Relaxed structures from a DFT study of interstitial B in ZrO2 (P42/nmc)

They can include metastable forms and reference structures, such as a clean host or a free molecule. Learned potentials proposed many of the starting structures, and made any amorphous part.

A periodic cell (BO40Zr20, charge +3), relaxed in r2SCAN:
61
Lattice="3.6008 7.2017 -5.2272 3.6008 7.2017 5.2272 7.2017 -3.6008 -5.2272" pbc="T T T"
O 9.866 2.682 -8.046
O 8.1 4.528 -7.647
Zr 6.275 4.47 -6.563
Zr 9.877 4.526 -6.516
O 6.31 6.201 -5.624
O 6.276 2.695 -5.431
O 9.933 2.704 -5.432
O 9.784 6.414 -5.445
O 13.712 10.078 -5.406
O 11.779 8.203 -5.062
O 8.087 0.936 -5.032
O 4.453 4.466 -4.976
O 8.121 4.458 -5.032
O 5.053 8.098 -4.724
O 7.555 8.104 -4.722
Zr 8.008 -0.815 -3.955
Zr 8.105 2.695 -4.008
Zr 8.196 6.212 -3.959
Zr 4.584 2.632 -3.91
Zr 4.415 6.207 -3.892
Zr 11.773 6.381 -3.942
B 6.304 8.101 -3.926
Zr 8.191 9.997 -3.892
Zr 11.707 9.901 -3.842
O 6.306 6.849 -3.127
O 6.301 9.353 -3.129
O 2.752 2.709 -2.955
O 6.265 -0.848 -2.875
O 9.939 6.251 -2.876
O 6.406 2.626 -2.79
O 9.803 2.776 -2.79
O 9.945 9.917 -2.82
O 8.281 0.694 -2.447
O 4.618 4.619 -2.406
O 7.928 4.708 -2.445
O 11.71 8.071 -2.419
O 7.991 11.584 -2.406
O 4.544 0.924 -2.276
O 4.404 8.106 -2.228
O 8.203 8.104 -2.226
Zr 6.453 0.843 -1.456
Zr 9.758 4.557 -1.455
Zr 2.702 0.899 -1.398
Zr 2.73 4.529 -1.335
Zr 9.934 8.073 -1.289
Zr 6.248 4.354 -1.168
Zr 6.305 8.103 -1.228
Zr 6.36 11.85 -1.171
O 2.707 2.797 -0.397
O 6.322 6.262 -0.348
O 6.282 9.943 -0.348
O 6.097 2.523 -0.179
O 10.024 6.186 -0.218
O 8.028 4.397 0.166
O 4.554 4.535 0.251
O 8.11 8.052 0.332
O 4.491 8.151 0.33
Zr 8.036 6.219 1.285
Zr 4.424 6.367 1.315
O 6.254 6.291 2.273
O 4.463 8.082 2.95

A periodic cell (BO40Zr20, charge +1), relaxed in r2SCAN:
61
Lattice="3.6008 7.2017 -5.2272 3.6008 7.2017 5.2272 7.2017 -3.6008 -5.2272" pbc="T T T"
O 9.772 2.603 -8.046
O 8.029 4.53 -7.662
Zr 6.233 4.501 -6.571
Zr 9.782 4.521 -6.529
O 10.301 6.248 -5.635
O 6.4 6.281 -5.561
O 6.281 2.735 -5.515
O 9.931 2.717 -5.462
O 13.666 10.092 -5.429
O 8.111 1.002 -5.01
O 4.493 4.552 -4.984
O 8.155 4.575 -5.019
O 8.735 8.032 -4.974
O 11.863 8.202 -4.963
O 4.845 8.184 -4.699
B 6.149 8.751 -4.37
Zr 4.472 2.691 -3.986
Zr 8.077 2.832 -3.96
Zr 8.222 9.779 -3.994
Zr 11.674 10 -3.992
Zr 7.853 -0.657 -3.905
Zr 11.628 6.327 -3.922
Zr 7.891 6.489 -3.946
Zr 4.373 6.285 -3.797
O 6.155 9.585 -3.156
O 6.186 -0.868 -2.87
O 6.282 2.634 -2.916
O 2.715 2.686 -2.945
O 9.787 6.26 -2.947
O 9.949 9.839 -2.87
O 9.857 2.761 -2.827
O 6.203 6.323 -2.821
O 8.194 0.825 -2.39
O 4.481 0.871 -2.385
O 4.449 4.518 -2.4
O 7.98 4.498 -2.442
O 8.07 8.112 -2.364
O 8.028 11.608 -2.411
O 11.656 7.925 -2.331
O 4.368 7.947 -2.224
Zr 2.663 0.824 -1.469
Zr 6.349 0.901 -1.365
Zr 9.748 4.605 -1.445
Zr 9.864 8.124 -1.354
Zr 2.64 4.502 -1.335
Zr 6.222 4.524 -1.344
Zr 6.192 8.083 -1.276
Zr 6.331 11.863 -1.206
O 6.378 9.945 -0.433
O 2.713 2.614 -0.279
O 6.405 2.782 -0.29
O 10.002 6.315 -0.273
O 6.304 6.247 -0.243
O 4.452 4.441 0.202
O 8.163 4.564 0.179
O 8.1 8.08 0.227
O 4.714 8.059 0.409
Zr 4.407 6.223 1.252
Zr 7.973 6.32 1.287
O 6.197 6.299 2.342
O 4.433 8.204 2.98

A periodic cell (BO40Zr20, charge -1), relaxed in r2SCAN:
61
Lattice="3.6008 7.2017 -5.2272 3.6008 7.2017 5.2272 7.2017 -3.6008 -5.2272" pbc="T T T"
O 10.001 2.622 -8.163
O 8.17 4.597 -7.503
Zr 6.391 4.561 -6.493
Zr 9.925 4.639 -6.491
O 13.143 9.897 -5.64
O 6.202 2.79 -5.462
O 9.908 2.77 -5.523
O 9.708 6.435 -5.458
O 6.308 6.341 -5.432
O 7.579 -2.802 -5.036
O 8.029 1.002 -5
O 11.732 7.999 -5.036
O 8.06 4.535 -4.902
O 4.422 4.661 -4.899
O 7.692 8.352 -4.812
Zr 8.132 -0.993 -4.119
Zr 4.509 2.801 -3.975
B 6.464 8.371 -3.966
Zr 11.847 9.829 -3.981
Zr 8.15 2.748 -3.896
Zr 11.644 6.304 -3.877
Zr 8.016 6.43 -3.871
Zr 4.753 6.534 -3.867
Zr 8.441 10.068 -3.809
O 6.459 9.646 -3.178
O 2.689 2.519 -3.063
O 6.364 -0.91 -2.874
O 6.336 2.478 -2.911
O 9.971 2.626 -2.929
O 9.86 6.179 -2.871
O 10.118 9.979 -2.762
O 6.347 5.933 -2.668
O 8.275 0.716 -2.444
O 11.716 8.068 -2.432
O 8.059 4.247 -2.264
O 4.525 8.092 -2.34
O 8.302 8.096 -2.33
O 8.159 11.572 -2.306
O 4.527 0.759 -2.209
O 4.503 4.186 -2.24
Zr 6.488 0.871 -1.476
Zr 9.875 4.536 -1.384
Zr 2.722 4.614 -1.365
Zr 6.434 8.073 -1.415
Zr 2.683 0.955 -1.346
Zr 6.365 11.764 -1.272
Zr 6.306 4.482 -1.176
Zr 10.005 8.169 -1.188
O 2.258 2.804 -0.579
O 6.457 9.89 -0.454
O 9.823 6.344 -0.271
O 6.265 2.555 -0.18
O 6.241 6.359 -0.198
O 4.42 8.202 0.216
O 4.493 4.52 0.297
O 8.127 8.109 0.32
O 7.928 4.517 0.376
Zr 4.545 6.431 1.259
Zr 8.123 6.341 1.375
O 6.271 6.266 2.396
O 4.476 8.047 2.807

A periodic cell (BO40Zr20, atomic moments summing to 0.7 μB), relaxed in r2SCAN:
61
Lattice="3.6008 7.2017 -5.2272 3.6008 7.2017 5.2272 7.2017 -3.6008 -5.2272" pbc="T T T"
O 9.994 2.642 -8.133
O 8.16 4.59 -7.519
Zr 6.374 4.554 -6.493
Zr 9.923 4.603 -6.499
O 13.219 9.921 -5.585
O 6.204 2.776 -5.458
O 9.907 2.753 -5.502
O 6.313 6.336 -5.456
O 9.721 6.418 -5.454
O 8.02 0.988 -5.003
O 11.738 8.025 -5.037
O 8.06 4.518 -4.915
O 4.438 4.651 -4.913
O 7.694 8.321 -4.787
Zr 8.073 -0.926 -4.098
Zr 4.518 2.798 -3.972
Zr 11.854 9.846 -3.962
Zr 8.149 2.734 -3.893
Zr 11.639 6.317 -3.887
Zr 8.036 6.35 -3.873
Zr 4.738 6.525 -3.868
B 6.511 8.391 -3.943
Zr 8.441 10.076 -3.828
O 6.445 9.643 -3.212
O 2.686 2.522 -3.066
O 6.347 -0.896 -2.872
O 6.346 2.505 -2.891
O 9.957 2.617 -2.902
O 9.862 6.199 -2.863
O 10.103 9.947 -2.761
O 6.342 5.973 -2.69
O 8.271 0.718 -2.441
O 11.718 8.056 -2.424
O 4.499 4.216 -2.265
O 8.077 4.3 -2.296
O 4.512 8.095 -2.324
O 8.234 8.077 -2.316
O 8.157 11.584 -2.327
O 4.528 0.784 -2.22
Zr 6.483 0.869 -1.461
Zr 2.68 0.934 -1.404
Zr 9.88 4.548 -1.353
Zr 2.717 4.583 -1.353
Zr 6.391 8.071 -1.333
Zr 6.376 11.79 -1.262
Zr 6.305 4.474 -1.211
Zr 9.971 8.173 -1.219
O 2.297 2.759 -0.549
O 6.455 9.903 -0.463
O 9.843 6.347 -0.257
O 6.257 2.568 -0.189
O 6.234 6.332 -0.205
O 0.502 0.845 0.176
O 4.443 8.193 0.219
O 4.484 4.514 0.277
O 7.962 4.515 0.343
O 8.102 8.101 0.317
Zr 4.518 6.41 1.261
Zr 8.106 6.328 1.368
O 6.267 6.281 2.382
O 4.461 8.047 2.804

A periodic cell (BO40Zr20, charge +2, atomic moments summing to 0.7 μB), relaxed in r2SCAN:
61
Lattice="3.6008 7.2017 -5.2272 3.6008 7.2017 5.2272 7.2017 -3.6008 -5.2272" pbc="T T T"
O 9.862 2.675 -8.044
O 8.096 4.528 -7.641
Zr 6.264 4.462 -6.558
Zr 9.868 4.539 -6.522
O 6.329 6.199 -5.624
O 9.796 6.414 -5.453
O 6.276 2.69 -5.438
O 9.934 2.709 -5.439
O 13.741 10.1 -5.365
O 8.08 0.941 -5.034
O 4.462 4.469 -4.982
O 8.128 4.454 -5.035
O 11.768 8.171 -5.028
O 5.056 8.088 -4.725
O 7.552 8.114 -4.724
Zr 7.999 -0.825 -3.974
Zr 8.105 2.696 -4.001
Zr 8.206 6.222 -3.978
Zr 4.568 2.639 -3.924
Zr 4.427 6.197 -3.875
Zr 11.763 6.364 -3.925
B 6.304 8.102 -3.926
Zr 8.182 10.004 -3.873
Zr 11.706 9.901 -3.85
O 6.316 6.853 -3.126
O 6.291 9.35 -3.128
O 2.749 2.703 -2.952
O 6.27 -0.857 -2.87
O 9.933 6.262 -2.871
O 6.376 2.636 -2.823
O 9.835 2.764 -2.823
O 9.95 9.924 -2.817
O 8.301 0.664 -2.486
O 7.906 4.737 -2.485
O 4.619 4.608 -2.399
O 11.715 8.072 -2.412
O 7.99 11.594 -2.398
O 4.551 0.93 -2.266
O 4.402 8.087 -2.229
O 8.205 8.126 -2.226
Zr 6.499 0.889 -1.454
Zr 9.709 4.511 -1.456
Zr 2.703 0.9 -1.401
Zr 2.743 4.536 -1.33
Zr 9.942 8.06 -1.295
Zr 6.293 4.305 -1.169
Zr 6.304 8.102 -1.224
Zr 6.314 11.899 -1.17
O 2.685 2.8 -0.397
O 6.329 6.253 -0.357
O 6.277 9.95 -0.358
O 10.012 6.185 -0.226
O 6.068 2.503 -0.139
O 8.039 4.429 0.199
O 4.543 4.531 0.247
O 4.499 8.148 0.327
O 8.105 8.055 0.328
Zr 8.043 6.236 1.301
Zr 4.439 6.359 1.301
O 6.257 6.299 2.276
O 4.455 8.077 2.96

A periodic cell (BO96Zr48, charge +3), relaxed in r2SCAN:
145
Lattice="0 -7.2017 10.4544 7.2017 -10.8025 0 7.2017 10.8025 0" pbc="T T T"
O 8.073 0.903 0.204
O 11.726 0.9 0.205
O 4.603 -6.378 0.255
O 8.072 -6.213 0.265
O 4.523 -2.792 0.271
O 7.989 -2.623 0.264
O 11.809 -2.626 0.266
O 7.998 4.428 0.256
O 4.525 4.589 0.265
O 8.083 8.018 0.272
O 1.447 0.896 0.512
O 3.952 0.901 0.514
Zr 7.997 -7.969 1.298
Zr 4.501 -4.6 1.302
Zr 8.097 -4.404 1.298
Zr 11.7 -4.405 1.299
Zr 0.79 -1.031 1.309
Zr 4.601 -1.037 1.297
Zr 8.123 -0.862 1.322
Zr 11.67 -0.865 1.323
B 2.699 0.899 1.312
Zr 8.128 2.668 1.324
Zr 11.674 2.663 1.324
Zr 4.602 2.833 1.304
Zr 8.099 6.208 1.3
O 2.701 -0.363 2.11
O 2.694 2.157 2.111
O 6.245 -8.053 2.358
O 2.699 -4.486 2.375
O 6.3 -4.504 2.361
O 9.898 -4.514 2.379
O 13.441 -0.953 2.363
O 6.351 -0.944 2.361
O 9.897 -0.91 2.361
O 9.9 2.711 2.359
O 6.356 2.758 2.358
O 6.298 6.301 2.363
O 8.115 0.903 2.847
O 11.684 0.898 2.848
O 8.185 -6.463 2.856
O 4.49 -6.28 2.889
O 8.107 -2.719 2.88
O 11.685 -2.722 2.884
O 0.978 -2.544 2.865
O 4.417 -2.542 2.863
O 4.413 4.342 2.857
O 8.112 4.525 2.891
O 7.995 -9.916 2.992
O 4.6 0.912 2.996
Zr 6.277 -9.904 3.946
Zr 2.701 -6.335 3.923
Zr 6.314 -6.314 3.937
Zr 6.286 -2.683 3.933
Zr 13.506 -2.684 3.935
Zr 9.895 -2.648 3.916
Zr 6.32 0.897 3.945
Zr 9.899 0.907 3.948
Zr 6.288 4.488 3.937
Zr 9.899 -6.166 4.011
Zr 2.698 -2.833 4.016
Zr 2.698 0.889 4.02
O 9.899 -8.042 4.885
O 2.697 -0.969 4.887
O 6.344 -11.697 4.992
O 6.352 -8.109 4.983
O 2.698 -4.581 5.01
O 6.309 -4.494 4.953
O 13.489 -4.496 4.955
O 9.899 -4.414 5.017
O 6.253 -0.894 4.991
O 9.9 -0.885 4.976
O 6.245 2.693 4.982
O 9.899 2.698 4.958
O 4.493 -9.897 5.492
O 4.563 -6.324 5.506
O 8.116 -6.251 5.466
O 11.68 -6.252 5.466
O 0.907 -2.749 5.485
O 4.488 -2.749 5.485
O 8.056 -2.662 5.477
O 11.744 -2.662 5.478
O 8.104 0.904 5.491
O 8.034 4.478 5.507
O 8.192 -9.911 5.552
O 4.404 0.89 5.553
Zr 8.092 -11.727 6.533
Zr 8.111 -8.091 6.497
Zr 11.69 -8.092 6.498
Zr 8.099 -4.445 6.522
Zr 11.699 -4.444 6.523
Zr 4.507 -0.925 6.533
Zr 4.511 -8.112 6.552
Zr 0.884 -4.532 6.557
Zr 4.515 -4.531 6.556
Zr 8.088 -0.887 6.554
Zr 11.712 -0.887 6.552
Zr 8.087 2.69 6.551
O 2.697 -8.019 7.523
O 2.7 -4.581 7.542
O 6.304 -11.704 7.603
O 9.901 -11.683 7.553
O 6.332 -8.085 7.59
O 9.9 -8.13 7.551
O 6.326 -4.515 7.594
O 9.899 -4.456 7.585
O 13.474 -4.515 7.593
O 6.295 -0.9 7.604
O 9.9 -0.932 7.579
O 6.267 2.719 7.59
O 8.156 -6.298 8.041
O 11.643 -6.297 8.04
O 8.109 -13.52 8.087
O 4.49 -9.889 8.092
O 8.083 -9.903 8.131
O 4.49 -2.715 8.089
O 8.082 -2.7 8.108
O 11.717 -2.701 8.109
O 4.516 0.901 8.132
O 8.108 0.913 8.092
O 0.854 -6.3 8.172
O 4.544 -6.301 8.17
Zr 6.403 -6.302 9.04
Zr 13.398 -6.306 9.04
Zr 9.9 -9.868 9.085
Zr 2.7 -6.299 9.063
Zr 9.9 -6.298 9.144
Zr 9.899 -2.737 9.098
Zr 2.699 -2.634 9.146
Zr 6.333 -13.5 9.153
Zr 2.698 -9.974 9.157
Zr 6.28 -9.904 9.151
Zr 6.266 -2.696 9.157
Zr 6.318 0.901 9.154
O 2.712 -8.225 10.08
O 2.696 -4.376 10.091
O 6.509 -15.406 10.209
O 6.3 -11.704 10.18
O 9.898 -11.61 10.219
O 9.901 -8.093 10.196
O 6.092 -8 10.212
O 13.709 -7.999 10.214
O 6.088 -4.602 10.209
O 9.899 -4.51 10.206
O 9.902 -0.993 10.226
O 6.302 -0.899 10.182

A periodic cell (BO96Zr48, charge +1), relaxed in r2SCAN:
145
Lattice="0 -7.2017 10.4544 7.2017 -10.8025 0 7.2017 10.8025 0" pbc="T T T"
O 4.596 -6.286 0.3
O 8.195 -6.31 0.292
O 8.289 -2.752 0.322
O 11.825 -2.66 0.306
O 4.663 -2.62 0.294
O 8.242 0.943 0.273
O 11.736 0.924 0.251
O 4.558 4.473 0.266
O 8.215 4.565 0.286
O 8.15 8.111 0.297
O 5.242 0.807 0.351
O 1.316 0.995 0.484
B 2.61 1.584 0.851
Zr 4.672 2.59 1.248
Zr 8.078 -4.482 1.33
Zr 11.67 -4.511 1.287
Zr 4.471 -4.415 1.321
Zr 8.025 -0.893 1.292
Zr 11.614 -0.872 1.328
Zr 4.341 -0.73 1.326
Zr 8.095 2.741 1.281
Zr 11.572 2.74 1.296
Zr 7.793 -7.961 1.448
Zr 0.787 -0.958 1.397
Zr 8.042 6.314 1.353
O 2.588 2.456 2.045
O 2.645 -4.429 2.345
O 9.863 -0.964 2.345
O 6.252 -0.943 2.323
O 6.088 -8.052 2.446
O 9.881 -4.596 2.364
O 6.291 -4.536 2.371
O 2.59 -0.875 2.421
O 13.417 -0.922 2.385
O 6.373 2.671 2.398
O 9.856 2.711 2.373
O 6.243 6.251 2.371
O 7.949 -9.853 2.939
O 8.051 -6.419 2.916
O 4.408 -6.219 2.909
O 11.643 -2.756 2.906
O 0.813 -2.674 2.902
O 4.438 -2.714 2.901
O 8.061 -2.741 2.899
O 8.079 0.831 2.884
O 4.473 0.908 2.921
O 11.62 0.855 2.88
O 4.437 4.345 2.88
O 8.062 4.537 2.905
Zr 2.638 -6.284 3.946
Zr 2.648 -2.713 3.94
Zr 6.242 -2.669 3.903
Zr 9.846 -2.646 3.927
Zr 2.599 0.859 3.94
Zr 6.286 0.889 3.917
Zr 9.842 0.916 3.94
Zr 6.235 4.487 3.921
Zr 6.186 -9.907 3.973
Zr 6.196 -6.253 3.964
Zr 9.885 -6.203 3.954
Zr 13.418 -2.705 3.966
O 9.835 -8.088 4.821
O 6.261 -11.699 4.997
O 6.279 -8.086 4.984
O 2.648 -4.498 4.98
O 6.256 -4.46 4.981
O 9.888 -4.456 4.987
O 13.432 -4.518 4.977
O 2.638 -0.915 4.995
O 6.264 -0.893 4.971
O 9.879 -0.878 4.976
O 6.252 2.687 4.986
O 9.864 2.712 4.959
O 4.484 -9.891 5.503
O 8.095 -9.908 5.52
O 4.499 -6.287 5.511
O 8.087 -6.256 5.488
O 11.632 -6.299 5.487
O 0.846 -2.716 5.528
O 4.455 -2.687 5.505
O 8.087 -2.673 5.506
O 11.686 -2.678 5.52
O 4.425 0.889 5.507
O 8.071 0.908 5.505
O 8.054 4.501 5.535
Zr 4.55 -8.09 6.534
Zr 8.114 -8.075 6.487
Zr 11.69 -8.122 6.508
Zr 4.531 -4.473 6.548
Zr 8.118 -4.472 6.549
Zr 11.693 -4.483 6.535
Zr 4.506 -0.891 6.549
Zr 8.066 2.696 6.543
Zr 8.122 -11.699 6.561
Zr 0.903 -4.492 6.558
Zr 8.099 -0.896 6.55
Zr 11.721 -0.888 6.559
O 9.899 -8.167 7.517
O 2.702 -8.082 7.537
O 6.345 -8.105 7.544
O 9.922 -11.774 7.601
O 6.311 -11.747 7.602
O 2.71 -4.571 7.565
O 6.328 -4.522 7.586
O 13.482 -4.52 7.605
O 9.908 -4.427 7.588
O 6.303 -0.88 7.587
O 9.903 -0.885 7.585
O 6.255 2.71 7.597
O 8.13 -9.991 8.115
O 4.53 -9.895 8.096
O 4.566 -6.355 8.125
O 8.195 -6.291 8.059
O 11.66 -6.293 8.066
O 4.524 -2.744 8.103
O 8.108 -2.659 8.118
O 11.726 -2.684 8.134
O 4.52 0.882 8.135
O 8.112 0.942 8.132
O 8.13 -13.556 8.151
O 0.864 -6.337 8.174
Zr 2.721 -6.415 8.986
Zr 2.734 -9.914 9.14
Zr 9.898 -9.899 9.144
Zr 6.407 -6.313 9.118
Zr 13.399 -6.274 9.083
Zr 9.911 -2.658 9.142
Zr 6.317 -13.484 9.164
Zr 6.321 -9.921 9.152
Zr 9.895 -6.281 9.172
Zr 2.744 -2.694 9.168
Zr 6.306 -2.656 9.154
Zr 6.309 0.943 9.181
O 6.743 -8.169 10.026
O 2.861 -8.132 10.143
O 2.901 -4.619 10.139
O 6.412 -15.342 10.242
O 6.393 -11.708 10.214
O 10.041 -11.713 10.179
O 9.999 -8.095 10.155
O 13.704 -7.986 10.21
O 9.967 -4.459 10.186
O 6.461 -4.419 10.184
O 6.344 -0.878 10.201
O 10.044 -0.86 10.188

A periodic cell (BO96Zr48, charge -1), relaxed in r2SCAN:
145
Lattice="0 -7.2017 10.4544 7.2017 -10.8025 0 7.2017 10.8025 0" pbc="T T T"
O 7.496 -10.021 0.236
O 4.404 4.508 0.239
O 4.409 -6.254 0.27
O 7.925 -6.248 0.262
O 11.549 -2.751 0.28
O 4.422 -2.671 0.321
O 7.984 -2.654 0.269
O 8.056 0.909 0.251
O 11.587 0.937 0.269
O 8.024 4.501 0.27
O 8.017 8.192 0.282
O 4.114 1.117 0.393
Zr 8.102 -8.22 1.137
Zr 8.154 -4.491 1.262
Zr 11.707 -4.476 1.294
Zr 4.577 -4.448 1.339
Zr 8.141 -0.888 1.333
Zr 11.798 -0.895 1.271
Zr 1.139 -0.739 1.332
B 2.866 1.11 1.251
Zr 8.242 2.731 1.281
Zr 11.789 2.747 1.264
Zr 8.138 6.368 1.306
Zr 4.465 -0.806 1.351
Zr 4.795 2.87 1.364
O 2.848 2.387 2.052
O 6.318 -8.211 2.318
O 2.755 -4.589 2.308
O 6.408 -4.643 2.327
O 9.94 -0.992 2.305
O 13.598 -1.001 2.27
O 9.981 2.643 2.337
O 6.28 6.151 2.314
O 9.93 -4.594 2.354
O 6.34 -1.006 2.354
O 6.486 2.711 2.385
O 2.782 -1.336 2.487
O 8.152 -9.99 2.892
O 8.231 -6.536 2.851
O 4.589 -6.373 2.89
O 0.911 -2.96 2.938
O 8.163 -2.77 2.881
O 11.746 -2.769 2.861
O 4.715 0.839 2.898
O 8.187 0.819 2.877
O 11.754 0.764 2.883
O 4.521 4.333 2.887
O 8.192 4.48 2.882
O 4.609 -2.947 2.965
Zr 2.844 0.789 3.794
Zr 6.357 -9.927 3.899
Zr 6.423 -6.353 3.869
Zr 2.79 -6.327 3.884
Zr 6.376 -2.741 3.922
Zr 9.956 -2.683 3.904
Zr 13.546 -2.712 3.878
Zr 9.987 0.891 3.91
Zr 6.399 4.503 3.923
Zr 9.935 -6.281 3.964
Zr 2.751 -2.779 3.979
Zr 6.439 0.845 3.973
O 9.965 -8.178 4.813
O 6.314 -11.744 4.93
O 6.376 -8.134 4.932
O 6.406 -4.56 4.944
O 13.509 -4.502 4.943
O 9.936 -0.897 4.939
O 6.326 2.679 4.934
O 2.751 -4.605 4.967
O 9.928 -4.504 4.96
O 6.367 -0.954 4.984
O 2.769 -0.934 5.003
O 9.927 2.684 4.951
O 8.086 -9.953 5.486
O 4.536 -9.901 5.5
O 4.572 -6.343 5.519
O 8.198 -6.338 5.471
O 11.709 -6.313 5.473
O 0.959 -2.726 5.487
O 4.537 -2.749 5.523
O 8.167 -2.711 5.497
O 11.691 -2.706 5.486
O 4.578 0.851 5.478
O 8.126 0.885 5.508
O 8.068 4.487 5.465
Zr 8.092 -11.731 6.522
Zr 8.114 -8.172 6.478
Zr 11.704 -8.139 6.459
Zr 0.881 -4.529 6.521
Zr 4.513 -4.548 6.537
Zr 8.133 -4.514 6.503
Zr 11.695 -4.509 6.522
Zr 4.484 -0.922 6.529
Zr 8.104 -0.919 6.543
Zr 11.71 -0.92 6.523
Zr 8.094 2.708 6.524
Zr 4.492 -8.118 6.55
O 6.287 -11.677 7.55
O 9.914 -8.209 7.483
O 2.7 -4.512 7.496
O 13.483 -4.537 7.541
O 6.283 2.692 7.507
O 9.886 -11.735 7.572
O 2.695 -8.081 7.562
O 6.324 -8.071 7.556
O 6.344 -4.521 7.565
O 9.906 -4.455 7.566
O 6.312 -0.946 7.577
O 9.915 -0.896 7.561
O 11.615 -6.313 8.046
O 8.055 -13.485 8.057
O 4.484 -9.862 8.129
O 8.07 -9.899 8.119
O 0.857 -6.324 8.061
O 8.159 -6.317 8.058
O 4.502 -2.729 8.111
O 8.1 -2.692 8.104
O 11.703 -2.681 8.095
O 4.493 0.813 8.081
O 8.093 0.902 8.099
O 4.508 -6.273 8.181
Zr 9.906 -9.876 9.113
Zr 2.647 -6.252 9.124
Zr 6.401 -6.276 9.052
Zr 13.427 -6.312 9.079
Zr 6.315 -2.67 9.124
Zr 9.918 -2.66 9.13
Zr 2.668 -2.641 9.083
Zr 6.294 0.89 9.126
Zr 6.304 -13.438 9.152
Zr 2.679 -9.883 9.162
Zr 6.27 -9.823 9.173
Zr 9.92 -6.281 9.166
O 2.24 -4.412 9.929
O 13.077 -8.163 9.995
O 6.154 -15.247 10.119
O 9.825 -8.095 10.129
O 9.784 -11.688 10.168
O 6.193 -11.634 10.159
O 2.66 -8.088 10.178
O 6.084 -7.971 10.176
O 6.209 -4.521 10.19
O 9.833 -4.468 10.158
O 6.246 -0.894 10.179
O 9.772 -0.867 10.16

A periodic cell (BO96Zr48, atomic moments summing to 0.7 μB), relaxed in r2SCAN:
145
Lattice="0 -7.2017 10.4544 7.2017 -10.8025 0 7.2017 10.8025 0" pbc="T T T"
O 7.633 -9.967 0.196
O 8.06 0.907 0.234
O 4.425 4.523 0.226
O 4.432 -6.268 0.258
O 7.971 -6.255 0.261
O 4.444 -2.712 0.293
O 11.584 -2.737 0.271
O 8.005 -2.649 0.259
O 11.632 0.93 0.252
O 8.031 4.487 0.255
O 8.049 8.173 0.278
O 4.145 1.056 0.449
Zr 8.065 -8.149 1.158
Zr 4.588 -4.488 1.334
Zr 8.161 -4.464 1.257
Zr 11.715 -4.466 1.288
Zr 8.176 -0.877 1.319
Zr 11.819 -0.895 1.273
Zr 1.139 -0.734 1.311
B 2.917 1.111 1.26
Zr 8.233 2.722 1.276
Zr 11.771 2.731 1.26
Zr 4.788 2.88 1.333
Zr 8.14 6.359 1.298
Zr 4.521 -0.935 1.381
O 2.852 2.351 2.034
O 6.314 -8.188 2.312
O 2.77 -4.56 2.314
O 6.411 -4.642 2.331
O 6.372 -0.991 2.34
O 9.959 -0.98 2.309
O 13.607 -0.975 2.287
O 9.975 2.645 2.332
O 6.281 6.143 2.311
O 9.936 -4.589 2.356
O 6.462 2.676 2.376
O 2.761 -1.296 2.464
O 8.152 -9.975 2.901
O 8.24 -6.556 2.851
O 4.583 -6.361 2.884
O 0.91 -2.967 2.936
O 4.623 -2.848 2.902
O 8.172 -2.77 2.87
O 11.759 -2.76 2.856
O 4.643 0.753 2.945
O 8.185 0.82 2.866
O 11.758 0.788 2.868
O 4.514 4.323 2.875
O 8.188 4.473 2.866
Zr 6.355 -9.945 3.89
Zr 6.418 -6.361 3.879
Zr 2.779 -6.337 3.883
Zr 2.752 -2.794 3.948
Zr 6.388 -2.742 3.927
Zr 9.966 -2.678 3.9
Zr 13.554 -2.715 3.89
Zr 2.797 0.791 3.9
Zr 6.413 0.846 3.949
Zr 9.982 0.886 3.902
Zr 6.391 4.499 3.916
Zr 9.942 -6.258 3.967
O 9.973 -8.159 4.815
O 6.342 -11.74 4.942
O 6.402 -8.151 4.93
O 6.405 -4.559 4.935
O 13.515 -4.51 4.942
O 9.939 -0.899 4.94
O 6.309 2.672 4.932
O 9.936 2.678 4.942
O 2.761 -4.607 4.959
O 9.932 -4.488 4.964
O 2.77 -0.965 4.998
O 6.354 -0.948 4.974
O 8.075 4.477 5.447
O 8.161 -9.96 5.486
O 4.545 -9.911 5.486
O 4.594 -6.353 5.515
O 8.2 -6.331 5.466
O 11.711 -6.304 5.468
O 4.552 -2.762 5.496
O 0.964 -2.736 5.486
O 8.156 -2.708 5.486
O 11.71 -2.702 5.48
O 4.542 0.851 5.506
O 8.12 0.882 5.487
Zr 8.107 -11.742 6.528
Zr 8.125 -8.164 6.479
Zr 4.504 -8.133 6.54
Zr 11.72 -8.129 6.469
Zr 4.521 -4.55 6.53
Zr 0.891 -4.538 6.512
Zr 8.139 -4.509 6.504
Zr 11.709 -4.505 6.522
Zr 4.498 -0.941 6.529
Zr 8.109 -0.915 6.53
Zr 11.715 -0.918 6.524
Zr 8.098 2.697 6.509
O 9.926 -8.2 7.489
O 2.701 -8.084 7.542
O 2.705 -4.528 7.497
O 13.496 -4.534 7.546
O 6.297 2.69 7.517
O 6.299 -11.69 7.554
O 9.901 -11.739 7.574
O 6.333 -8.08 7.553
O 6.348 -4.536 7.558
O 9.917 -4.472 7.566
O 6.32 -0.964 7.571
O 9.917 -0.906 7.558
O 0.871 -6.33 8.042
O 11.645 -6.318 8.046
O 8.074 -13.499 8.065
O 4.492 -9.876 8.112
O 8.082 -9.905 8.11
O 8.166 -6.328 8.052
O 4.505 -2.743 8.098
O 8.109 -2.711 8.092
O 11.71 -2.689 8.091
O 4.512 0.819 8.093
O 8.098 0.891 8.084
O 4.512 -6.285 8.187
Zr 6.308 -13.444 9.139
Zr 9.918 -9.882 9.105
Zr 2.657 -6.287 9.088
Zr 6.409 -6.292 9.052
Zr 9.934 -6.288 9.147
Zr 13.455 -6.308 9.084
Zr 2.678 -2.663 9.091
Zr 6.323 -2.672 9.112
Zr 9.917 -2.675 9.123
Zr 6.307 0.895 9.131
Zr 2.679 -9.907 9.151
Zr 6.282 -9.839 9.158
O 13.182 -8.149 10.038
O 2.333 -4.454 9.974
O 6.2 -15.247 10.135
O 2.672 -8.109 10.147
O 9.847 -8.093 10.132
O 9.801 -11.69 10.169
O 6.234 -11.65 10.164
O 6.088 -7.995 10.173
O 6.204 -4.529 10.179
O 9.857 -4.482 10.164
O 6.268 -0.895 10.174
O 9.791 -0.89 10.162
